Trigonal BaScHg2Al2 from first principles

This crystal was built from BaMgAu2Al2 (P-3m1) by replacing Au by Hg, then replacing Mg by Sc.

How was it computed?
The geometry is from r2SCAN (our DFT code, 500 eV cutoff) under symmetry constraints. Values from the hybrid HSE06 (our DFT code), PBEsol (our DFT code) and the machine-learned potential SevenNet-l3i5 follow a separate relaxation.

Computing times, on virtual CPUs of a shared AMD EPYC server
Method | k-points | One run
r2SCAN (our DFT code) | 10×10×5 | 61 s on 1 CPU
r2SCAN (VASP) | 10×10×5 | not given
PBEsol (our DFT code) | 10×10×5 | 37 s on 1 CPU
SCAN (VASP) | 10×10×5 | not given
HSE06 (our DFT code) | 8×8×4 | 41 s on 4 CPUs
SevenNet-l3i5 | n/a | under 1 s on 1 CPU
One run is the wall time to compute the 6-atom cell from scratch, at fixed geometry with those k-points, plus any analysis of its bands, orbitals and charges, which differs between methods.

HSE06 tends to make a metal's bands too wide and its moments too large, so a GGA is often nearer to measurement. The density of states is a broadened average over interpolated bands, and can be 20% or more from the value at the Fermi level itself.

Where are the atoms?
data_BaScHg2Al2
_symmetry_space_group_name_H-M 'P-3m1'
_symmetry_Int_Tables_number 164
_cell_length_a 4.624
_cell_length_b 4.624
_cell_length_c 8.144
_cell_angle_alpha 90
_cell_angle_beta 90
_cell_angle_gamma 120
loop_
_atom_site_label
_atom_site_fract_x
_atom_site_fract_y
_atom_site_fract_z
Sc1 0 0 0.5
Al1 0.6667 0.3333 0.3179
Ba1 0 0 0
Hg1 0.3333 0.6667 0.3121

What does the calculation predict?
Property | r2SCAN | HSE06 | PBEsol | SevenNet-l3i5
Formation energy (eV/atom) | −0.462 | −0.458 | −0.460 | −0.359
Volume per atom (Å³) | 25.13 | 25.27 | 24.43 | 25.93
Bulk modulus (GPa) | n/a | 55 | 58 | 50
Density of states at E_F (states/eV per atom) | 0.44 | 0.40 | 0.54 | n/a
Shear modulus (GPa) | n/a | 38 | 36 | 18
Debye temperature from elasticity (K) | n/a | 261 | 255 | 182

It has no band gap in r2SCAN. It has none in HSE06 either. SCAN in the program VASP disagrees on the formation energy, giving −0.596 eV/atom. Local-orbital PBEsol in the program SIESTA disagrees on the formation energy, giving −0.591 eV/atom.

What is known of its stability?
At 0 K, r2SCAN finds no imaginary vibration at the zone centre.